Magnetic moments of W3Pd8Ni12Si6 (Fm-3m)

The starting structure is that of Mn3Pd20P6 (Fm-3m), with the Pd on one of its sites replaced by Ni, P replaced by Si, and Mn replaced by W.

Method
VASP relaxed the atoms and the lattice in PBE, with PBE PAW potentials (Si, Ni_pv, Pd, W_sv), a 520 eV cutoff, Gaussian smearing of 0.1 eV and 4×4×4 k-points along the computed cell's own vectors. The spins are collinear and spin–orbit coupling is left out, so no moment has an orbital part. An atom's moment is the part within a sphere round it, so the atoms' moments needn't add up to the cell's.

Computing times, on virtual CPUs of a shared Intel Xeon server
Method | k-points | Work | Runs | Total CPU time
PBE (VASP) | 4×4×4 | 1 cell of 29 atoms, relaxed | 4 | 6.1 h
A total includes any relaxation, mostly from another method's geometry, and further runs for band edges, spin states, other properties or references, whose cells and meshes can differ.

A machine-learned potential finds that the relaxed structure, once disturbed, distorts and gains about 82 meV per atom or more. The PBE formation energy is against the pure elements, each relaxed by the same method, and has no fitted corrections. In a test on known compounds, such values lay typically 0.05 eV per atom from measured enthalpies, and over 0.18 in one case of ten. It doesn't show whether the crystal is stable against other compounds.

Structure
The crystal is cubic (Fm-3m). Its 29-atom cell in JSON:
{"lattice_angstrom": [[0.0, 5.7705, 5.7705], [5.7705, 0.0, 5.7705], [5.7705, 5.7705, 0.0]], "species": ["Si", "Si", "Si", "Si", "Si", "Si", "Ni", "Ni", "Ni", "Ni", "Ni", "Ni", "Ni", "Ni", "Ni", "Ni", "Ni", "Ni", "Pd", "Pd", "Pd", "Pd", "Pd", "Pd", "Pd", "Pd", "W", "W", "W"], "fractional": [[0.7508, 0.7508, 0.2492], [0.2492, 0.2492, 0.7508], [0.2492, 0.7508, 0.7508], [0.7508, 0.2492, 0.7508], [0.2492, 0.7508, 0.2492], [0.7508, 0.2492, 0.2492], [0.6496, 0.3504, 0.0], [0.0, 0.3504, 0.6496], [0.6496, 0.0, 0.0], [0.0, 0.0, 0.6496], [0.0, 0.3504, 0.0], [0.6496, 0.0, 0.3504], [0.3504, 0.0, 0.0], [0.0, 0.6496, 0.0], [0.3504, 0.0, 0.6496], [0.0, 0.6496, 0.3504], [0.3504, 0.6496, 0.0], [0.0, 0.0, 0.3504], [0.6223, 0.6223, 0.6223], [0.3777, 0.8668, 0.3777], [0.6223, 0.6223, 0.1332], [0.1332, 0.6223, 0.6223], [0.3777, 0.3777, 0.3777], [0.8668, 0.3777, 0.3777], [0.3777, 0.3777, 0.8668], [0.6223, 0.1332, 0.6223], [0.25, 0.25, 0.25], [0.75, 0.75, 0.75], [0.0, 0.0, 0.0]]}

Spin moments in μB, in the same order of atoms:
PBE: 0.00 0.00 0.00 0.00 0.00 0.00 0.00 0.00 0.00 0.00 0.00 0.00 0.00 0.00 0.00 0.00 0.00 0.00 0.00 0.00 0.00 0.00 0.00 0.00 0.00 0.00 0.00 0.00 0.00

Results
Property | Method and value
Net spin moment of the 29-atom cell | PBE gives 0.00 μB
Formation energy | PBE gives −0.203 eV/atom
Volume | PBE gives 13.25 Å³ per atom

In PBE the state given has no atom with a moment of 0.1 μB or more, and no gap or one of under 0.1 eV. Its spins started with sizes of 1.5 μB on Ni. The crystal was first relaxed from a start with parallel spins, and two other patterns of signs were then tried at that geometry. Both ended with much the same moments as the first. An order that wasn't tried may lie lower. The relaxation kept the symmetry of the atoms and their starting spins. Any distortions of under 0.02 Å were then averaged out.